Relaxed structures: MgSc2B6

In MgSc2B6, a fraction x of the Sc atoms was replaced by Lu. Every composition used one cell of 9 atoms with 2 of these sites, and the atoms and the lattice relaxed.

MgSc2B6 (P6/mmm), relaxed in PBEsol (our DFT code):
{"group": "P6/mmm", "cell": {"a": 5.379, "c": 3.486}, "sites": [["B", "6k", 0, 0.3354, 0.5], ["Mg", "1a", 0, 0, 0], ["Sc", "2c", "1/3", "2/3", 0]]}

MgSc2B6 (P6/mmm), relaxed in r2SCAN+SOC (our DFT code):
{"group": "P6/mmm", "cell": {"a": 5.405, "c": 3.518}, "sites": [["B", "6k", 0, 0.335, 0.5], ["Mg", "1a", 0, 0, 0], ["Sc", "2c", "1/3", "2/3", 0]]}

MgSc2B6 (P6/mmm), relaxed in TM (VASP):
{"group": "P6/mmm", "cell": {"a": 5.384, "c": 3.493}, "sites": [["B", "6k", 0, 0.3346, 0.5], ["Mg", "1a", 0, 0, 0], ["Sc", "2c", "1/3", "2/3", 0]]}

MgSc2B6 (P6/mmm), relaxed in HSE03 (our DFT code):
{"group": "P6/mmm", "cell": {"a": 5.396, "c": 3.508}, "sites": [["B", "6k", 0, 0.3353, 0.5], ["Mg", "1a", 0, 0, 0], ["Sc", "2c", "1/3", "2/3", 0]]}

MgSc2B6 (P6/mmm), relaxed in HSE06 (our DFT code):
{"group": "P6/mmm", "cell": {"a": 5.396, "c": 3.506}, "sites": [["B", "6k", 0, 0.3353, 0.5], ["Mg", "1a", 0, 0, 0], ["Sc", "2c", "1/3", "2/3", 0]]}

MgLuScB6 (P-6m2), relaxed in PBEsol (our DFT code):
{"group": "P-6m2", "cell": {"a": 5.431, "c": 3.555}, "sites": [["B", "6m", 0.3364, 0.0033, 0.5], ["Lu", "1c", "1/3", "2/3", 0], ["Mg", "1a", 0, 0, 0], ["Sc", "1e", "2/3", "1/3", 0]]}

MgLuScB6 (P-6m2), relaxed in r2SCAN+SOC (our DFT code):
{"group": "P-6m2", "cell": {"a": 5.458, "c": 3.582}, "sites": [["B", "6m", 0.336, 0.0034, 0.5], ["Lu", "1c", "1/3", "2/3", 0], ["Mg", "1a", 0, 0, 0], ["Sc", "1e", "2/3", "1/3", 0]]}

MgLuScB6 (P-6m2), relaxed in TM (VASP):
{"group": "P-6m2", "cell": {"a": 5.425, "c": 3.56}, "sites": [["B", "6m", 0.3355, 0.0031, 0.5], ["Lu", "1c", "1/3", "2/3", 0], ["Mg", "1a", 0, 0, 0], ["Sc", "1e", "2/3", "1/3", 0]]}

MgLuScB6 (P-6m2), relaxed in HSE03 (our DFT code):
{"group": "P-6m2", "cell": {"a": 5.458, "c": 3.588}, "sites": [["B", "6m", 0.3365, 0.0041, 0.5], ["Lu", "1c", "1/3", "2/3", 0], ["Mg", "1a", 0, 0, 0], ["Sc", "1e", "2/3", "1/3", 0]]}

MgLuScB6 (P-6m2), relaxed in HSE06 (our DFT code):
{"group": "P-6m2", "cell": {"a": 5.458, "c": 3.586}, "sites": [["B", "6m", 0.3366, 0.0041, 0.5], ["Lu", "1c", "1/3", "2/3", 0], ["Mg", "1a", 0, 0, 0], ["Sc", "1e", "2/3", "1/3", 0]]}

MgLu2B6 (P6/mmm), relaxed in PBEsol (our DFT code):
{"group": "P6/mmm", "cell": {"a": 5.479, "c": 3.621}, "sites": [["B", "6k", 0, 0.334, 0.5], ["Lu", "2c", "1/3", "2/3", 0], ["Mg", "1a", 0, 0, 0]]}

MgLu2B6 (P6/mmm), relaxed in r2SCAN+SOC (our DFT code):
{"group": "P6/mmm", "cell": {"a": 5.509, "c": 3.642}, "sites": [["B", "6k", 0, 0.3334, 0.5], ["Lu", "2c", "1/3", "2/3", 0], ["Mg", "1a", 0, 0, 0]]}

MgLu2B6 (P6/mmm), relaxed in TM (VASP):
{"group": "P6/mmm", "cell": {"a": 5.486, "c": 3.627}, "sites": [["B", "6k", 0, 0.3332, 0.5], ["Lu", "2c", "1/3", "2/3", 0], ["Mg", "1a", 0, 0, 0]]}

MgLu2B6 (P6/mmm), relaxed in HSE03 (our DFT code):
{"group": "P6/mmm", "cell": {"a": 5.516, "c": 3.663}, "sites": [["B", "6k", 0, 0.3334, 0.5], ["Lu", "2c", "1/3", "2/3", 0], ["Mg", "1a", 0, 0, 0]]}
